Relaxed structures: Mg2Hg3S4Se

In Mg2Hg3S4Se, every Mg atom was replaced by Be, Cd or Pb. Each began in the structure of Mg2Hg3S4Se, and the atoms and the lattice relaxed within its symmetry.

Be2Hg3S4Se (Imm2), relaxed in PBEsol (Quantum ESPRESSO) (doubtful: two programs disagree under PBEsol):
{"group": "Imm2", "cell": {"a": 3.784, "b": 3.822, "c": 28.887}, "sites": [["Be", "2a", 0, 0, 0.1021], ["Be", "2a", 0, 0, 0.2997], ["Hg", "2a", 0, 0, 0.5081], ["Hg", "2a", 0, 0, 0.6958], ["Hg", "2a", 0, 0, 0.8937], ["S", "2b", 0, 0.5, 0.0662], ["S", "2b", 0, 0.5, 0.4513], ["S", "2b", 0, 0.5, 0.6385], ["S", "2b", 0, 0.5, 0.8361], ["Se", "2b", 0, 0.5, 0.2586]]}

Be2Hg3S4Se (Imm2), relaxed in r2SCAN (VASP) (doubtful: two programs disagree under PBEsol):
{"group": "Imm2", "cell": {"a": 3.81, "b": 3.846, "c": 29.221}, "sites": [["Be", "2b", 0, 0.5, 0.1022], ["Be", "2b", 0, 0.5, 0.2995], ["Hg", "2b", 0, 0.5, 0.5081], ["Hg", "2b", 0, 0.5, 0.6959], ["Hg", "2b", 0, 0.5, 0.8936], ["S", "2a", 0, 0, 0.0661], ["S", "2a", 0, 0, 0.4512], ["S", "2a", 0, 0, 0.6386], ["S", "2a", 0, 0, 0.8361], ["Se", "2a", 0, 0, 0.2586]]}

Cd2Hg3S4Se (Imm2), relaxed in PBEsol (Quantum ESPRESSO):
{"group": "Imm2", "cell": {"a": 4.19, "b": 4.192, "c": 29.452}, "sites": [["Cd", "2b", 0, 0.5, 0.0981], ["Cd", "2b", 0, 0.5, 0.3039], ["Hg", "2b", 0, 0.5, 0.5005], ["Hg", "2b", 0, 0.5, 0.6958], ["Hg", "2b", 0, 0.5, 0.9018], ["S", "2a", 0, 0, 0.0499], ["S", "2a", 0, 0, 0.4511], ["S", "2a", 0, 0, 0.6464], ["S", "2a", 0, 0, 0.8523], ["Se", "2a", 0, 0, 0.2504]]}

Cd2Hg3S4Se (Imm2), relaxed in r2SCAN (VASP):
{"group": "Imm2", "cell": {"a": 4.227, "b": 4.229, "c": 29.7}, "sites": [["Cd", "2b", 0, 0.5, 0.0981], ["Cd", "2b", 0, 0.5, 0.3038], ["Hg", "2b", 0, 0.5, 0.5005], ["Hg", "2b", 0, 0.5, 0.6959], ["Hg", "2b", 0, 0.5, 0.9017], ["S", "2a", 0, 0, 0.0499], ["S", "2a", 0, 0, 0.4511], ["S", "2a", 0, 0, 0.6463], ["S", "2a", 0, 0, 0.8521], ["Se", "2a", 0, 0, 0.2505]]}

Pb2Hg3S4Se (Imm2), unstable to distortion according to a learned potential, relaxed in HSE06 (VASP):
{"group": "Imm2", "cell": {"a": 4.356, "b": 4.41, "c": 31.645}, "sites": [["Hg", "2b", 0, 0.5, 0.0925], ["Hg", "2b", 0, 0.5, 0.3036], ["Hg", "2b", 0, 0.5, 0.5053], ["Pb", "2b", 0, 0.5, 0.6931], ["Pb", "2b", 0, 0.5, 0.9046], ["S", "2a", 0, 0, 0.0492], ["S", "2a", 0, 0, 0.462], ["S", "2a", 0, 0, 0.6365], ["S", "2a", 0, 0, 0.8478], ["Se", "2a", 0, 0, 0.2553]]}

Pb2Hg3S4Se (Imm2), unstable to distortion according to a learned potential, relaxed in PBEsol (Quantum ESPRESSO):
{"group": "Imm2", "cell": {"a": 4.321, "b": 4.374, "c": 31.265}, "sites": [["Hg", "2b", 0, 0.5, 0.0924], ["Hg", "2b", 0, 0.5, 0.3039], ["Hg", "2b", 0, 0.5, 0.5052], ["Pb", "2b", 0, 0.5, 0.6928], ["Pb", "2b", 0, 0.5, 0.9047], ["S", "2a", 0, 0, 0.0492], ["S", "2a", 0, 0, 0.4623], ["S", "2a", 0, 0, 0.6361], ["S", "2a", 0, 0, 0.8479], ["Se", "2a", 0, 0, 0.2554]]}

Pb2Hg3S4Se (Imm2), unstable to distortion according to a learned potential, relaxed in r2SCAN (VASP):
{"group": "Imm2", "cell": {"a": 4.363, "b": 4.418, "c": 31.565}, "sites": [["Hg", "2b", 0, 0.5, 0.0923], ["Hg", "2b", 0, 0.5, 0.3038], ["Hg", "2b", 0, 0.5, 0.5054], ["Pb", "2b", 0, 0.5, 0.6929], ["Pb", "2b", 0, 0.5, 0.9048], ["S", "2a", 0, 0, 0.0492], ["S", "2a", 0, 0, 0.4622], ["S", "2a", 0, 0, 0.6362], ["S", "2a", 0, 0, 0.848], ["Se", "2a", 0, 0, 0.2552]]}

Cd2Hg3S4Se (Imm2), held on the lattice of Mg2Hg3S4Se, relaxed in HSE06 (VASP):
{"group": "Imm2", "cell": {"a": 4.169, "b": 4.174, "c": 29.077}, "sites": [["Cd", "2a", 0, 0, 0.0981], ["Cd", "2a", 0, 0, 0.3038], ["Hg", "2a", 0, 0, 0.5004], ["Hg", "2a", 0, 0, 0.6959], ["Hg", "2a", 0, 0, 0.9017], ["S", "2b", 0, 0.5, 0.0497], ["S", "2b", 0, 0.5, 0.4511], ["S", "2b", 0, 0.5, 0.6465], ["S", "2b", 0, 0.5, 0.8524], ["Se", "2b", 0, 0.5, 0.2504]]}

Cd2Hg3S4Se (Imm2), held on the lattice of Mg2Hg3S4Se, relaxed in PBEsol (Quantum ESPRESSO):
{"group": "Imm2", "cell": {"a": 4.161, "b": 4.164, "c": 28.708}, "sites": [["Cd", "2a", 0, 0, 0.098], ["Cd", "2a", 0, 0, 0.304], ["Hg", "2a", 0, 0, 0.5005], ["Hg", "2a", 0, 0, 0.6956], ["Hg", "2a", 0, 0, 0.9018], ["S", "2b", 0, 0.5, 0.0499], ["S", "2b", 0, 0.5, 0.4512], ["S", "2b", 0, 0.5, 0.6462], ["S", "2b", 0, 0.5, 0.8523], ["Se", "2b", 0, 0.5, 0.2505]]}

Cd2Hg3S4Se (Imm2), held on the lattice of Mg2Hg3S4Se, relaxed in r2SCAN (VASP):
{"group": "Imm2", "cell": {"a": 4.174, "b": 4.182, "c": 29.002}, "sites": [["Cd", "2b", 0, 0.5, 0.098], ["Cd", "2b", 0, 0.5, 0.3039], ["Hg", "2b", 0, 0.5, 0.5005], ["Hg", "2b", 0, 0.5, 0.6957], ["Hg", "2b", 0, 0.5, 0.9017], ["S", "2a", 0, 0, 0.05], ["S", "2a", 0, 0, 0.4512], ["S", "2a", 0, 0, 0.6463], ["S", "2a", 0, 0, 0.8522], ["Se", "2a", 0, 0, 0.2505]]}
